Relaxed structures: FeCo2Ge

The amount of Pb in FeCo2Ge was varied, by putting it in place of one Ge atom in cells of 32 and 16 atoms. In each cell the atoms and the lattice relaxed.

Pb substituting for Ge in FeCo2Ge (Fm-3m), 12.5% Pb, spin-polarized, relaxed in r2SCAN (VASP):
{"group": "Fm-3m", "cell": {"a": 11.506}, "sites": [["Co", "32f", 0.1244, 0.1244, 0.1244], ["Co", "32f", 0.13, 0.13, 0.37], ["Fe", "8c", 0.25, 0.25, 0.25], ["Fe", "24e", 0, 0, 0.2471], ["Ge", "4a", 0, 0, 0], ["Ge", "24d", 0, 0.25, 0.25], ["Pb", "4b", 0, 0, 0.5]]}

Pb substituting for Ge in FeCo2Ge (Fm-3m), 12.5% Pb, spin-polarized, relaxed in PBEsol (VASP):
{"group": "Fm-3m", "cell": {"a": 11.392}, "sites": [["Co", "32f", 0.1243, 0.1243, 0.1243], ["Co", "32f", 0.1308, 0.1308, 0.3692], ["Fe", "8c", 0.25, 0.25, 0.25], ["Fe", "24e", 0, 0, 0.2476], ["Ge", "4a", 0, 0, 0], ["Ge", "24d", 0, 0.25, 0.25], ["Pb", "4b", 0, 0, 0.5]]}

Pb substituting for Ge in FeCo2Ge (Fm-3m), 25% Pb, spin-polarized, relaxed in r2SCAN (VASP):
{"group": "Pm-3m", "cell": {"a": 5.801}, "sites": [["Co", "8g", 0.2411, 0.2411, 0.2411], ["Fe", "1a", 0, 0, 0], ["Fe", "3c", 0, 0.5, 0.5], ["Ge", "3d", 0, 0, 0.5], ["Pb", "1b", 0.5, 0.5, 0.5]]}

Pb substituting for Ge in FeCo2Ge (Fm-3m), 25% Pb, spin-polarized, relaxed in PBEsol (VASP):
{"group": "Pm-3m", "cell": {"a": 5.74}, "sites": [["Co", "8g", 0.2396, 0.2396, 0.2396], ["Fe", "1a", 0, 0, 0], ["Fe", "3c", 0, 0.5, 0.5], ["Ge", "3d", 0, 0, 0.5], ["Pb", "1b", 0.5, 0.5, 0.5]]}
